MgPb4SnSe2S4 (Pm)

This crystal was derived from MgPb4SnS6 (P2/m; itself made from PbS by substitution) by replacing 33.3% of the S by Se in an ordered pattern.

Method
The geometry is from PBE (VASP, 450 eV cutoff) under symmetry constraints. Single-point runs followed with the hybrid HSE06@PBE (GPAW). Values from the machine-learned potential PET-OMAD-S follow a separate relaxation.

Computing times, on virtual CPUs of a shared server
Method | k-points | One run
PBE (VASP) | 4×6×3 | not given
GLLB-SC (GPAW) | 4×6×3 | 3.3 min on 2 CPUs
HSE06@PBE (GPAW) | 2×4×2 | 4.3 min on 4 CPUs
PET-OMAD-S | n/a | under 1 s on 1 CPU
One run is the wall time to compute the 12-atom cell from scratch, at fixed geometry with those k-points, plus any analysis of its bands, orbitals and charges, which differs between methods.

Spin-orbit coupling is left out of the properties listed below, though the crystal holds Pb. The formation energy's elemental references include the S8 molecule.

Structure
data_MgPb4SnSe2S4
_symmetry_space_group_name_H-M 'Pm'
_symmetry_Int_Tables_number 6
_cell_length_a 7.294
_cell_length_b 4.181
_cell_length_c 10.344
_cell_angle_alpha 90
_cell_angle_beta 90.03
_cell_angle_gamma 90
loop_
_atom_site_label
_atom_site_fract_x
_atom_site_fract_y
_atom_site_fract_z
Mg1 0.0105 0.5 0.4922
Se1 0.4982 0 0.0059
Se2 0.8433 0 0.643
S1 0.1468 0 0.358
S2 0.0025 0.5 0.9943
S3 0.3118 0.5 0.6425
S4 0.6848 0.5 0.3446
Sn1 0.4849 0 0.5019
Pb1 0.8369 0 0.1829
Pb2 0.164 0 0.8266
Pb3 0.3322 0.5 0.1784
Pb4 0.684 0.5 0.8297

Stability
At 0 K, PET-OMAD-S finds no imaginary vibration in a supercell of 24 atoms. Its PBE energy of mixing from MgPb4SnS6 and MgPb4SnSe6 in the P2/m structure is +5 meV/atom.

Properties
Property | PBE | HSE06@PBE | PET-OMAD-S
Band gap (eV) | 0.19 | 0.49 | n/a
Formation energy (eV/atom) | −0.627 | n/a | −0.645
Volume per atom (Å³) | 26.29 | n/a | 24.91
Bulk modulus (GPa) | n/a | n/a | 53

The PBE gap is so narrow that the bands may be crossed or inverted.